Computed properties of FeBi2Se4 (R-3m)

The starting structure is that of MnBi2Te4 (R-3m), with Te replaced by Se and Mn replaced by Fe.

rev-vdW-DF2: plane-wave DFT (VASP), gave the structure
LDA: all-electron DFT (FLEUR), at the rev-vdW-DF2 geometry

Computing times, on virtual CPUs of a shared server
Method | k-points | One run
rev-vdW-DF2 (VASP) | 10×10×10 | not given
LDA (FLEUR) | 10×10×10 | 16 min on 8 CPUs
One run is the wall time to compute the 7-atom cell from scratch, at fixed geometry with those k-points, plus any analysis of its bands, orbitals and charges, which differs between methods.

The density of states is a broadened average over interpolated bands, and can be 20% or more from the value at the Fermi level itself. The spins were started parallel, and another order may lie lower. The k-mesh alone can make changes of about 3% in the density of states, so its trend here is hardly resolved.

The crystal is trigonal (R-3m). Its primitive cell in POSCAR format:
FeBi2Se4
1.0
4.0234 0 0
-2.0117 -3.4844 0
0 2.3229 -12.7736
Fe Se Bi
1 4 2
Direct
0 0 0
0.1309 0.2618 0.3927
0.8691 0.7382 0.6073
0.2987 0.5974 0.8961
0.7013 0.4026 0.1039
0.4215 0.843 0.2645
0.5785 0.157 0.7355

Property | rev-vdW-DF2 | LDA
Formation energy (eV/atom) | −0.223 | n/a
Spin moment per atom (μB) | 0.57 | 0.57
Volume per atom (Å³) | 25.58 | n/a
Density of states at E_F (states/eV per atom) | 0.55 | 0.73

It has no band gap in rev-vdW-DF2, and the states at the Fermi level are mainly Fe d.